Computed properties of BiSb3Se6 (P21/m)

The starting structure is a calculated one from the Alexandria database (agm003578124).

Structure relaxed by HSE06 in our DFT code. Also run on that structure: r2SCAN+SOC (our DFT code). Relaxed separately: r2SCAN (our DFT code).

Computing times, on virtual CPUs of a shared AMD EPYC server
Method | k-points | One run
HSE06 (our DFT code) | 2×6×2 | 96 s on 6 CPUs
r2SCAN (our DFT code) | 2×6×2 | 83 s on 2 CPUs
r2SCAN+SOC (our DFT code) | 2×6×2 | 58 s on 8 CPUs
MS1 (VASP) | 2×6×2 | not given
HISS+SOC (our DFT code) | 1×3×1 | 2.1 min on 8 CPUs
One run is the wall time to compute the 20-atom cell from scratch, at fixed geometry with those k-points, plus any analysis of its bands, orbitals and charges, which differs between methods.

data_BiSb3Se6
_symmetry_space_group_name_H-M 'P21/m'
_symmetry_Int_Tables_number 11
_cell_length_a 11.924
_cell_length_b 4.041
_cell_length_c 12.736
_cell_angle_alpha 90
_cell_angle_beta 105.21
_cell_angle_gamma 90
loop_
_atom_site_label
_atom_site_fract_x
_atom_site_fract_y
_atom_site_fract_z
Se1 0.8697 0.25 0.022
Se2 0.2546 0.75 0.2979
Se3 0.4136 0.25 0.0895
Se4 0.3859 0.25 0.5526
Se5 0.2502 0.25 0.7657
Se6 0.0223 0.25 0.3788
Sb1 0.6438 0.25 0.0647
Sb2 0.4149 0.25 0.359
Sb3 0.0668 0.25 0.8339
Bi1 0.1704 0.75 0.4844

Bi has 6 Se at 2.79 to 3.23 Å.

Property | HSE06 | r2SCAN | r2SCAN+SOC
Band gap (eV) | 0.83 | 0.58 | 0.35
Formation energy (eV/atom) | −0.276 | −0.299 | n/a
Volume per atom (Å³) | 29.61 | 29.66 | n/a
Harmonic-mean electron mass (m_e) | n/a | 0.200 | n/a
Harmonic-mean hole mass (m_e) | n/a | 0.57 | n/a

In HSE06 the gap is indirect. PBEsol in our DFT code disagrees on the volume per atom, giving 27.38 Å³.

At 0 K, PBEsol in our DFT code finds no imaginary vibration at the zone centre.